Relaxed structures: AlGeO3

In AlGeO3, every Ge atom was replaced by Si, Sn or Pb. Each began in the structure of AlGeO3, and the atoms and the lattice relaxed within its symmetry.

AlGeO3 (P-31m), relaxed in MS-B86bl (VASP):
{"group": "P-31m", "cell": {"a": 4.858, "c": 5.816}, "sites": [["Al", "2c", "1/3", "2/3", 0], ["Ge", "2e", 0, 0, 0.2914], ["O", "6k", 0, 0.3442, 0.1806]]}

AlSiO3 (P-31m), relaxed in r2SCAN (our DFT code):
{"group": "P-31m", "cell": {"a": 4.712, "c": 5.587}, "sites": [["Al", "2c", "1/3", "2/3", 0], ["O", "6k", 0, 0.33, 0.1871], ["Si", "2e", 0, 0, 0.292]]}

AlSiO3 (P-31m), relaxed in MS-B86bl (VASP):
{"group": "P-31m", "cell": {"a": 4.752, "c": 5.616}, "sites": [["Al", "2c", "1/3", "2/3", 0], ["O", "6k", 0, 0.33, 0.1876], ["Si", "2e", 0, 0, 0.2916]]}

AlSnO3 (P-31m), relaxed in MS-B86bl (VASP):
{"group": "P-31m", "cell": {"a": 5.022, "c": 6.492}, "sites": [["Al", "2c", "1/3", "2/3", 0], ["O", "6k", 0, 0.3649, 0.1614], ["Sn", "2e", 0, 0, 0.2827]]}

AlPbO3 (P-31m), relaxed in PBEsol (our DFT code):
{"group": "P-31m", "cell": {"a": 5.075, "c": 6.715}, "sites": [["Al", "2c", "1/3", "2/3", 0], ["O", "6k", 0, 0.3769, 0.1547], ["Pb", "2e", 0, 0, 0.2806]]}

AlPbO3 (P-31m), relaxed in MS-B86bl (VASP):
{"group": "P-31m", "cell": {"a": 5.12, "c": 6.767}, "sites": [["Al", "2c", "1/3", "2/3", 0], ["O", "6k", 0, 0.3767, 0.1537], ["Pb", "2e", 0, 0, 0.2803]]}

AlPbO3 (P-31m), held on the lattice of AlGeO3, relaxed in r2SCAN (our DFT code):
{"group": "P-31m", "cell": {"a": 4.821, "c": 5.785}, "sites": [["Al", "2c", "1/3", "2/3", 0], ["O", "6k", 0, 0.395, 0.1815], ["Pb", "2e", 0, 0, 0.2847]]}

AlPbO3 (P-31m), held on the lattice of AlGeO3, relaxed in PBEsol (our DFT code):
{"group": "P-31m", "cell": {"a": 4.839, "c": 5.784}, "sites": [["Al", "2c", "1/3", "2/3", 0], ["O", "6k", 0, 0.3967, 0.1834], ["Pb", "2e", 0, 0, 0.2833]]}

AlPbO3 (P-31m), held on the lattice of AlGeO3, relaxed in MS-B86bl (VASP):
{"group": "P-31m", "cell": {"a": 4.858, "c": 5.816}, "sites": [["Al", "2c", "1/3", "2/3", 0], ["O", "6k", 0, 0.396, 0.1825], ["Pb", "2e", 0, 0, 0.2843]]}
